Relaxed structures: Si3GeC4

The Ge and Si atoms of Si3GeC4 were arranged in different patterns on the sites that they share. All patterns used one cell of 16 atoms with 8 of these sites, and the atoms and the lattice relaxed.

Si3GeC4 (Cm), Cm order with 42% unlike pairs, relaxed in r2SCAN:
{"group": "Cm", "cell": {"a": 21.118, "b": 3.114, "c": 5.392, "beta": 104.77}, "sites": [["C", "2a", 0.0927, 0.5, 0.593], ["C", "2a", 0.0971, 0, 0.0966], ["C", "2a", 0.2175, 0.5, 0.3944], ["C", "2a", 0.2181, 0, 0.8743], ["C", "2a", 0.3435, 0.5, 0.8444], ["C", "2a", 0.3462, 0, 0.3458], ["C", "2a", 0.467, 0, 0.7921], ["C", "2a", 0.4685, 0.5, 0.3101], ["Ge", "2a", 0.0005, 0, 0.9998], ["Ge", "2a", 0.2499, 0, 0.2498], ["Si", "2a", 0.125, 0, 0.7887], ["Si", "2a", 0.1254, 0.5, 0.2946], ["Si", "2a", 0.25, 0.5, 0.7498], ["Si", "2a", 0.3746, 0, 0.7079], ["Si", "2a", 0.3757, 0.5, 0.2095], ["Si", "2a", 0.4994, 0, 0.5001]]}

Si3GeC4 (Cm), Cm order with 42% unlike pairs, relaxed in PBEsol:
{"group": "Cm", "cell": {"a": 21.115, "b": 3.114, "c": 5.391, "beta": 104.77}, "sites": [["C", "2a", 0.0926, 0.5, 0.593], ["C", "2a", 0.0972, 0, 0.0965], ["C", "2a", 0.2175, 0.5, 0.3943], ["C", "2a", 0.2181, 0, 0.8743], ["C", "2a", 0.3435, 0.5, 0.8445], ["C", "2a", 0.3462, 0, 0.3458], ["C", "2a", 0.467, 0, 0.7923], ["C", "2a", 0.4685, 0.5, 0.31], ["Ge", "2a", 0.0006, 0, 0.9998], ["Ge", "2a", 0.2499, 0, 0.2497], ["Si", "2a", 0.1249, 0, 0.7886], ["Si", "2a", 0.1253, 0.5, 0.2947], ["Si", "2a", 0.25, 0.5, 0.75], ["Si", "2a", 0.3746, 0, 0.708], ["Si", "2a", 0.3757, 0.5, 0.2095], ["Si", "2a", 0.4994, 0, 0.5001]]}

Si3GeC4 (Cm), Cm order with 42% unlike pairs, relaxed in HSE06:
{"group": "Cm", "cell": {"a": 21.078, "b": 3.109, "c": 5.385, "beta": 104.78}, "sites": [["C", "2a", 0.0315, 0, 0.69], ["C", "2a", 0.033, 0.5, 0.2077], ["C", "2a", 0.1538, 0.5, 0.6543], ["C", "2a", 0.1564, 0, 0.1556], ["C", "2a", 0.2819, 0.5, 0.1255], ["C", "2a", 0.2825, 0, 0.6057], ["C", "2a", 0.4029, 0.5, 0.9034], ["C", "2a", 0.4073, 0, 0.4069], ["Ge", "2a", 0.2501, 0.5, 0.7502], ["Ge", "2a", 0.4995, 0.5, 0.0003], ["Si", "2a", 0.0006, 0.5, 0.4999], ["Si", "2a", 0.1243, 0, 0.7905], ["Si", "2a", 0.1254, 0.5, 0.2921], ["Si", "2a", 0.25, 0, 0.2502], ["Si", "2a", 0.3746, 0, 0.7053], ["Si", "2a", 0.375, 0.5, 0.2113]]}

Si3GeC4 (Cm), Cm order with 38% unlike pairs, relaxed in r2SCAN:
{"group": "Cm", "cell": {"a": 21.107, "b": 3.114, "c": 5.393, "beta": 104.79}, "sites": [["C", "2a", 0.0265, 0, 0.6843], ["C", "2a", 0.0312, 0.5, 0.2082], ["C", "2a", 0.1551, 0, 0.1647], ["C", "2a", 0.1574, 0.5, 0.6489], ["C", "2a", 0.2781, 0.5, 0.1131], ["C", "2a", 0.2791, 0, 0.6121], ["C", "2a", 0.4005, 0.5, 0.9021], ["C", "2a", 0.4033, 0, 0.4027], ["Ge", "2a", 0.1235, 0, 0.7884], ["Ge", "2a", 0.4972, 0.5, 0.9999], ["Si", "2a", 0.1242, 0.5, 0.2936], ["Si", "2a", 0.2478, 0, 0.2498], ["Si", "2a", 0.2491, 0.5, 0.7485], ["Si", "2a", 0.3714, 0.5, 0.2064], ["Si", "2a", 0.3717, 0, 0.7046], ["Si", "2a", 0.4967, 0, 0.4954]]}

Si3GeC4 (Cm), Cm order with 38% unlike pairs, relaxed in PBEsol:
{"group": "Cm", "cell": {"a": 21.103, "b": 3.115, "c": 5.392, "beta": 104.8}, "sites": [["C", "2a", 0.0265, 0, 0.6844], ["C", "2a", 0.0312, 0.5, 0.2081], ["C", "2a", 0.1551, 0, 0.1644], ["C", "2a", 0.1574, 0.5, 0.649], ["C", "2a", 0.2781, 0.5, 0.1132], ["C", "2a", 0.2791, 0, 0.6121], ["C", "2a", 0.4005, 0.5, 0.9021], ["C", "2a", 0.4033, 0, 0.4027], ["Ge", "2a", 0.1235, 0, 0.7883], ["Ge", "2a", 0.4971, 0.5, 0.9999], ["Si", "2a", 0.1242, 0.5, 0.2935], ["Si", "2a", 0.2478, 0, 0.2498], ["Si", "2a", 0.2492, 0.5, 0.7486], ["Si", "2a", 0.3714, 0.5, 0.2066], ["Si", "2a", 0.3717, 0, 0.7045], ["Si", "2a", 0.4966, 0, 0.4954]]}

Si3GeC4 (Cm), Cm order with 38% unlike pairs, relaxed in HSE06:
{"group": "Cm", "cell": {"a": 21.066, "b": 3.11, "c": 5.385, "beta": 104.8}, "sites": [["C", "2a", 0.0265, 0, 0.6846], ["C", "2a", 0.0312, 0.5, 0.2081], ["C", "2a", 0.1551, 0, 0.1644], ["C", "2a", 0.1573, 0.5, 0.649], ["C", "2a", 0.2781, 0.5, 0.1131], ["C", "2a", 0.2791, 0, 0.6121], ["C", "2a", 0.4005, 0.5, 0.9021], ["C", "2a", 0.4033, 0, 0.4027], ["Ge", "2a", 0.1235, 0, 0.7883], ["Ge", "2a", 0.4972, 0.5, 0], ["Si", "2a", 0.1242, 0.5, 0.2937], ["Si", "2a", 0.2478, 0, 0.2498], ["Si", "2a", 0.2492, 0.5, 0.7485], ["Si", "2a", 0.3714, 0.5, 0.2064], ["Si", "2a", 0.3717, 0, 0.7045], ["Si", "2a", 0.4967, 0, 0.4954]]}

Si3GeC4 (Cm), Cm order with 33% unlike pairs, relaxed in r2SCAN:
{"group": "Cm", "cell": {"a": 21.102, "b": 3.115, "c": 5.394, "beta": 104.8}, "sites": [["C", "2a", 0.096, 0.5, 0.5981], ["C", "2a", 0.1002, 0, 0.1], ["C", "2a", 0.2205, 0, 0.5558], ["C", "2a", 0.2223, 0.5, 0.0555], ["C", "2a", 0.3436, 0.5, 0.8339], ["C", "2a", 0.3441, 0, 0.3548], ["C", "2a", 0.4698, 0.5, 0.6276], ["C", "2a", 0.4724, 0, 0.1484], ["Ge", "2a", 0.0037, 0, 0.0029], ["Ge", "2a", 0.3761, 0, 0.0439], ["Si", "2a", 0.0024, 0.5, 0.5039], ["Si", "2a", 0.1276, 0, 0.4632], ["Si", "2a", 0.1293, 0.5, 0.9622], ["Si", "2a", 0.2515, 0.5, 0.7505], ["Si", "2a", 0.2517, 0, 0.2543], ["Si", "2a", 0.3762, 0.5, 0.5427]]}

Si3GeC4 (Cm), Cm order with 33% unlike pairs, relaxed in PBEsol:
{"group": "Cm", "cell": {"a": 21.098, "b": 3.115, "c": 5.394, "beta": 104.8}, "sites": [["C", "2a", 0.096, 0.5, 0.5981], ["C", "2a", 0.1002, 0, 0.1], ["C", "2a", 0.2205, 0, 0.5559], ["C", "2a", 0.2224, 0.5, 0.0555], ["C", "2a", 0.3436, 0.5, 0.834], ["C", "2a", 0.3441, 0, 0.3548], ["C", "2a", 0.4698, 0.5, 0.6276], ["C", "2a", 0.4723, 0, 0.1482], ["Ge", "2a", 0.0038, 0, 0.0027], ["Ge", "2a", 0.3761, 0, 0.0439], ["Si", "2a", 0.0024, 0.5, 0.504], ["Si", "2a", 0.1276, 0, 0.4633], ["Si", "2a", 0.1293, 0.5, 0.9621], ["Si", "2a", 0.2515, 0.5, 0.7505], ["Si", "2a", 0.2516, 0, 0.2543], ["Si", "2a", 0.3762, 0.5, 0.5426]]}

Si3GeC4 (Cm), Cm order with 33% unlike pairs, relaxed in HSE06:
{"group": "Cm", "cell": {"a": 21.061, "b": 3.11, "c": 5.386, "beta": 104.81}, "sites": [["C", "2a", 0.096, 0.5, 0.5981], ["C", "2a", 0.1002, 0, 0.0999], ["C", "2a", 0.2205, 0, 0.5558], ["C", "2a", 0.2224, 0.5, 0.0555], ["C", "2a", 0.3436, 0.5, 0.8341], ["C", "2a", 0.3441, 0, 0.3547], ["C", "2a", 0.4698, 0.5, 0.6278], ["C", "2a", 0.4723, 0, 0.1481], ["Ge", "2a", 0.0038, 0, 0.0029], ["Ge", "2a", 0.3761, 0, 0.0439], ["Si", "2a", 0.0023, 0.5, 0.5038], ["Si", "2a", 0.1276, 0, 0.4632], ["Si", "2a", 0.1293, 0.5, 0.9622], ["Si", "2a", 0.2515, 0.5, 0.7504], ["Si", "2a", 0.2516, 0, 0.2543], ["Si", "2a", 0.3762, 0.5, 0.5427]]}

Si3GeC4 (P3m1), relaxed in r2SCAN:
{"group": "P3m1", "cell": {"a": 3.114, "c": 10.212}, "sites": [["C", "1a", 0, 0, 0.1987], ["C", "1a", 0, 0, 0.69], ["C", "1b", "1/3", "2/3", 0.9354], ["C", "1c", "2/3", "1/3", 0.4445], ["Ge", "1a", 0, 0, 0.0041], ["Si", "1a", 0, 0, 0.505], ["Si", "1b", "1/3", "2/3", 0.7509], ["Si", "1c", "2/3", "1/3", 0.2588]]}
